Relaxed structures: Fe3Ga

In Fe3Ga, one Ga atom in 8 was replaced by Zn or Cd. All runs used one cell of 32 atoms, in which the atoms and the lattice relaxed.

Fe3Ga (Pm-3m), spin-polarized, relaxed in BEEF-vdW (VASP):
{"group": "Pm-3m", "cell": {"a": 3.666}, "sites": [["Fe", "3c", 0, 0.5, 0.5], ["Ga", "1a", 0, 0, 0]]}

Zn substituting for Ga in Fe3Ga (Pm-3m), 1 in 8, spin-polarized, relaxed in r2SCAN (our DFT code):
{"group": "Pm-3m", "cell": {"a": 7.282}, "sites": [["Fe", "12i", 0, 0.2495, 0.2495], ["Fe", "12j", 0.2499, 0.2499, 0.5], ["Ga", "1b", 0.5, 0.5, 0.5], ["Ga", "3c", 0, 0.5, 0.5], ["Ga", "3d", 0, 0, 0.5], ["Zn", "1a", 0, 0, 0]]}

Zn substituting for Ga in Fe3Ga (Pm-3m), 1 in 8, spin-polarized, relaxed in PBEsol (our DFT code):
{"group": "Pm-3m", "cell": {"a": 7.192}, "sites": [["Fe", "12i", 0, 0.2496, 0.2496], ["Fe", "12j", 0.2499, 0.2499, 0.5], ["Ga", "1b", 0.5, 0.5, 0.5], ["Ga", "3c", 0, 0.5, 0.5], ["Ga", "3d", 0, 0, 0.5], ["Zn", "1a", 0, 0, 0]]}

Zn substituting for Ga in Fe3Ga (Pm-3m), 1 in 8, spin-polarized, relaxed in BEEF-vdW (VASP):
{"group": "Pm-3m", "cell": {"a": 7.333}, "sites": [["Fe", "12i", 0, 0.2499, 0.2499], ["Fe", "12j", 0.25, 0.25, 0.5], ["Ga", "1b", 0.5, 0.5, 0.5], ["Ga", "3c", 0, 0.5, 0.5], ["Ga", "3d", 0, 0, 0.5], ["Zn", "1a", 0, 0, 0]]}

Zn substituting for Ga in Fe3Ga (Pm-3m), 1 in 8, spin-polarized, relaxed in r2SCAN+rVV10 (our DFT code):
{"group": "Pm-3m", "cell": {"a": 7.258}, "sites": [["Fe", "12i", 0, 0.2495, 0.2495], ["Fe", "12j", 0.2499, 0.2499, 0.5], ["Ga", "1b", 0.5, 0.5, 0.5], ["Ga", "3c", 0, 0.5, 0.5], ["Ga", "3d", 0, 0, 0.5], ["Zn", "1a", 0, 0, 0]]}

Cd substituting for Ga in Fe3Ga (Pm-3m), 1 in 8, spin-polarized, relaxed in r2SCAN (our DFT code):
{"group": "Pm-3m", "cell": {"a": 7.323}, "sites": [["Cd", "1a", 0, 0, 0], ["Fe", "12i", 0, 0.2553, 0.2553], ["Fe", "12j", 0.2516, 0.2516, 0.5], ["Ga", "1b", 0.5, 0.5, 0.5], ["Ga", "3c", 0, 0.5, 0.5], ["Ga", "3d", 0, 0, 0.5]]}

Cd substituting for Ga in Fe3Ga (Pm-3m), 1 in 8, spin-polarized, relaxed in PBEsol (our DFT code):
{"group": "Pm-3m", "cell": {"a": 7.233}, "sites": [["Cd", "1a", 0, 0, 0], ["Fe", "12i", 0, 0.2553, 0.2553], ["Fe", "12j", 0.2514, 0.2514, 0.5], ["Ga", "1b", 0.5, 0.5, 0.5], ["Ga", "3c", 0, 0.5, 0.5], ["Ga", "3d", 0, 0, 0.5]]}

Cd substituting for Ga in Fe3Ga (Pm-3m), 1 in 8, spin-polarized, relaxed in BEEF-vdW (VASP):
{"group": "Pm-3m", "cell": {"a": 7.374}, "sites": [["Cd", "1a", 0, 0, 0], ["Fe", "12i", 0, 0.2559, 0.2559], ["Fe", "12j", 0.2516, 0.2516, 0.5], ["Ga", "1b", 0.5, 0.5, 0.5], ["Ga", "3c", 0, 0.5, 0.5], ["Ga", "3d", 0, 0, 0.5]]}

Cd substituting for Ga in Fe3Ga (Pm-3m), 1 in 8, spin-polarized, relaxed in r2SCAN+rVV10 (our DFT code):
{"group": "Pm-3m", "cell": {"a": 7.297}, "sites": [["Cd", "1a", 0, 0, 0], ["Fe", "12i", 0, 0.2552, 0.2552], ["Fe", "12j", 0.2516, 0.2516, 0.5], ["Ga", "1b", 0.5, 0.5, 0.5], ["Ga", "3c", 0, 0.5, 0.5], ["Ga", "3d", 0, 0, 0.5]]}
